Relaxed structures: InPbSi

In InPbSi, every In atom was replaced by Na, Ag or Cd. Each began in the structure of InPbSi, and the atoms and the lattice relaxed within its symmetry.

NaPbSi (P63/mmc), unstable to distortion according to a learned potential, relaxed in PBEsol (GPAW):
{"group": "P6_3/mmc", "cell": {"a": 5.055, "c": 6.192}, "sites": [["Na", "2a", 0, 0, 0], ["Pb", "2d", "1/3", "2/3", 0.75], ["Si", "2c", "1/3", "2/3", 0.25]]}

AgPbSi (P63/mmc), unstable to distortion according to a learned potential, relaxed in PBEsol (GPAW):
{"group": "P6_3/mmc", "cell": {"a": 5.003, "c": 5.787}, "sites": [["Ag", "2a", 0, 0, 0], ["Pb", "2d", "1/3", "2/3", 0.75], ["Si", "2c", "1/3", "2/3", 0.25]]}

CdPbSi (P63/mmc), unstable to distortion according to a learned potential, relaxed in PBEsol (GPAW):
{"group": "P6_3/mmc", "cell": {"a": 5.165, "c": 5.891}, "sites": [["Cd", "2a", 0, 0, 0], ["Pb", "2d", "1/3", "2/3", 0.75], ["Si", "2c", "1/3", "2/3", 0.25]]}

NaPbSi (P63/mmc), held on the lattice of InPbSi, relaxed in r2SCAN (our DFT code):
{"group": "P6_3/mmc", "cell": {"a": 5.182, "c": 6.357}, "sites": [["Na", "2a", 0, 0, 0], ["Pb", "2d", "1/3", "2/3", 0.75], ["Si", "2c", "1/3", "2/3", 0.25]]}

NaPbSi (P63/mmc), held on the lattice of InPbSi, relaxed in PBEsol (GPAW):
{"group": "P6_3/mmc", "cell": {"a": 5.112, "c": 6.275}, "sites": [["Na", "2a", 0, 0, 0], ["Pb", "2d", "1/3", "2/3", 0.75], ["Si", "2c", "1/3", "2/3", 0.25]]}
